Crystal record: Hf2PSe (R3m)

The starting structure is a calculated one from the Alexandria database (agm005111537).

The geometry is from r2SCAN (VASP, 450 eV cutoff) under symmetry constraints. Single-point runs followed with the hybrid HSE06 (VASP) and the hybrid HSE12 (VASP). Values from the machine-learned potential PET-OMat-S follow a separate relaxation.

Computing times, on virtual CPUs of a shared Intel Xeon server
Method | k-points | One run
r2SCAN (VASP) | 12×12×12 | not given
r2SCAN (GPAW) | 12×12×12 | 2.1 min on 8 CPUs
SCAN+rVV10 (VASP) | 12×12×12 | not given
rSCAN (GPAW) | 12×12×12 | 4.6 min on 8 CPUs
HSE06 (VASP) | 12×12×12 | not given
HSE12 (VASP) | 12×12×12 | not given
PET-OMat-S | n/a | under 1 s on 1 CPU
One run is the wall time to compute the 4-atom cell from scratch, at fixed geometry with those k-points, plus any analysis of its bands, orbitals and charges, which differs between methods. HSE06 (VASP) takes its exact exchange from every second k-point along each axis. HSE12 (VASP) takes its exact exchange from every second k-point along each axis.

The formation energy's elemental references include orthorhombic P. HSE06 tends to make a metal's bands too wide and its moments too large, so a GGA is often nearer to measurement. HSE12 tends to make a metal's bands too wide and its moments too large, so a GGA is often nearer to measurement. HSE12 is a refit of the screened hybrid HSE06, with more exact exchange. The density of states is a broadened average over interpolated bands, and can be 20% or more from the value at the Fermi level itself. The k-mesh alone can make changes of about 3% in the density of states, so its trend here is hardly resolved.

The crystal is trigonal (R3m). Its primitive cell in JSON:
{"lattice_angstrom": [[1.8208, 3.1537, 0.0], [-1.8208, 3.1537, 0.0], [0.0, -2.1025, 6.5344]], "species": ["P", "Se", "Hf", "Hf"], "fractional": [[0.4054, 0.4054, 0.2161], [0.5748, 0.5748, 0.7244], [0.0003, 0.0003, 0.0008], [0.8103, 0.8103, 0.4308]]}

At 0 K, PET-OMat-S finds no imaginary vibration in a supercell of 32 atoms.

Property | Method and value
Formation energy (eV/atom) | r2SCAN gives −1.292, PET-OMat-S gives −1.165
Bulk modulus (GPa) | PET-OMat-S gives 111
Density of states within 0.4 eV of E_F (states/eV per atom) | r2SCAN gives 0.54, HSE06 gives 0.48, HSE12 gives 0.45